Relaxed structures: CoNi2Si6

In CoNi2Si6, one Co atom in 4 was replaced by Mn or Fe. All runs used one cell of 36 atoms, in which the atoms and the lattice relaxed.

CoNi2Si6 (Immm), relaxed in r2SCAN (VASP):
{"group": "Immm", "cell": {"a": 3.768, "b": 5.345, "c": 11.337}, "sites": [["Co", "2c", 0, 0, 0.5], ["Ni", "4i", 0, 0, 0.1673], ["Si", "4g", 0, 0.2523, 0], ["Si", "8l", 0, 0.248, 0.3349]]}

Mn substituting for Co in CoNi2Si6 (Immm), 1 in 4, relaxed in r2SCAN (VASP):
{"group": "Fmmm", "cell": {"a": 7.548, "b": 10.709, "c": 22.712}, "sites": [["Co", "4b", 0, 0, 0.5], ["Co", "8f", 0.25, 0.25, 0.25], ["Mn", "4a", 0, 0, 0], ["Ni", "8i", 0, 0, 0.1687], ["Ni", "8i", 0, 0, 0.3341], ["Ni", "16j", 0.25, 0.25, 0.0849], ["Si", "16m", 0, 0.1227, 0.0829], ["Si", "16m", 0, 0.1247, 0.4182], ["Si", "16m", 0, 0.1268, 0.251], ["Si", "16o", 0.2488, 0.1252, 0], ["Si", "32p", 0.2493, 0.1255, 0.1676]]}

Mn substituting for Co in CoNi2Si6 (Immm), 1 in 4, relaxed in PBEsol (VASP):
{"group": "Fmmm", "cell": {"a": 7.551, "b": 10.713, "c": 22.721}, "sites": [["Co", "4b", 0, 0, 0.5], ["Co", "8f", 0.25, 0.25, 0.25], ["Mn", "4a", 0, 0, 0], ["Ni", "8i", 0, 0, 0.1688], ["Ni", "8i", 0, 0, 0.3342], ["Ni", "16j", 0.25, 0.25, 0.0849], ["Si", "16m", 0, 0.1227, 0.0829], ["Si", "16m", 0, 0.1247, 0.4183], ["Si", "16m", 0, 0.1268, 0.251], ["Si", "16o", 0.2489, 0.1252, 0], ["Si", "32p", 0.2492, 0.1254, 0.1676]]}

Fe substituting for Co in CoNi2Si6 (Immm), 1 in 4, relaxed in r2SCAN (VASP):
{"group": "Fmmm", "cell": {"a": 7.551, "b": 10.672, "c": 22.684}, "sites": [["Co", "4a", 0, 0, 0], ["Co", "8f", 0.25, 0.25, 0.25], ["Fe", "4b", 0, 0, 0.5], ["Ni", "8i", 0, 0, 0.166], ["Ni", "8i", 0, 0, 0.3325], ["Ni", "16j", 0.25, 0.25, 0.0842], ["Si", "16m", 0, 0.1231, 0.4176], ["Si", "16m", 0, 0.1245, 0.082], ["Si", "16m", 0, 0.1265, 0.2495], ["Si", "16o", 0.2488, 0.1238, 0.5], ["Si", "32p", 0.2495, 0.1256, 0.3326]]}

Fe substituting for Co in CoNi2Si6 (Immm), 1 in 4, relaxed in PBEsol (VASP):
{"group": "Fmmm", "cell": {"a": 7.557, "b": 10.673, "c": 22.708}, "sites": [["Co", "4a", 0, 0, 0], ["Co", "8f", 0.25, 0.25, 0.25], ["Fe", "4b", 0, 0, 0.5], ["Ni", "8i", 0, 0, 0.166], ["Ni", "8i", 0, 0, 0.3324], ["Ni", "16j", 0.25, 0.25, 0.0842], ["Si", "16m", 0, 0.1231, 0.4175], ["Si", "16m", 0, 0.1246, 0.082], ["Si", "16m", 0, 0.1264, 0.2495], ["Si", "16o", 0.2489, 0.1238, 0.5], ["Si", "32p", 0.2495, 0.1256, 0.3326]]}
